Relaxed structures: Mg2Sr

In Mg2Sr, a fraction x of the Sr atoms was replaced by Er. Every composition used one cell of 12 atoms with 4 of these sites, and the atoms and the lattice relaxed.

Mg2Sr (I41/amd), relaxed in PBEsol (our DFT code):
{"group": "I4_1/amd", "origin": 2, "cell": {"a": 6.355, "c": 9.055}, "sites": [["Mg", "8c", 0, 0, 0], ["Sr", "4b", 0, 0.25, 0.375]]}

Mg2Sr (I41/amd), relaxed in PBEsol+U (VASP):
{"group": "I4_1/amd", "origin": 2, "cell": {"a": 6.354, "c": 9.058}, "sites": [["Mg", "8c", 0, 0, 0], ["Sr", "4b", 0, 0.25, 0.375]]}

Mg2Sr (I41/amd), relaxed in r2SCAN (VASP):
{"group": "I4_1/amd", "origin": 2, "cell": {"a": 6.411, "c": 9.145}, "sites": [["Mg", "8c", 0, 0, 0], ["Sr", "4b", 0, 0.25, 0.375]]}

Mg2Sr (I41/amd), relaxed in MS-PBEl (VASP):
{"group": "I4_1/amd", "origin": 2, "cell": {"a": 6.483, "c": 9.251}, "sites": [["Mg", "8c", 0, 0, 0], ["Sr", "4b", 0, 0.25, 0.375]]}

Mg8Sr3Er (P-4m2), spin-polarized, relaxed in r2SCAN (VASP):
{"group": "P-4m2", "cell": {"a": 6.324, "c": 8.967}, "sites": [["Er", "1d", 0, 0, 0.5], ["Mg", "4j", 0, 0.2451, 0.1316], ["Mg", "4k", 0.2439, 0.5, 0.3803], ["Sr", "1b", 0.5, 0.5, 0], ["Sr", "2g", 0, 0.5, 0.7448]]}

Mg4SrEr (I-4m2), spin-polarized, relaxed in PBEsol (our DFT code):
{"group": "I-4m2", "cell": {"a": 6.199, "c": 8.818}, "sites": [["Er", "2c", 0, 0.5, 0.25], ["Mg", "8i", 0, 0.2487, 0.8753], ["Sr", "2b", 0, 0, 0.5]]}

Mg4SrEr (I-4m2), spin-polarized, relaxed in r2SCAN (VASP):
{"group": "I-4m2", "cell": {"a": 6.233, "c": 8.785}, "sites": [["Er", "2c", 0, 0.5, 0.25], ["Mg", "8i", 0, 0.2484, 0.8758], ["Sr", "2b", 0, 0, 0.5]]}

Mg2Er (I41/amd), spin-polarized, relaxed in PBEsol (our DFT code):
{"group": "I4_1/amd", "origin": 2, "cell": {"a": 6.045, "c": 8.547}, "sites": [["Er", "4b", 0, 0.25, 0.375], ["Mg", "8c", 0, 0, 0]]}
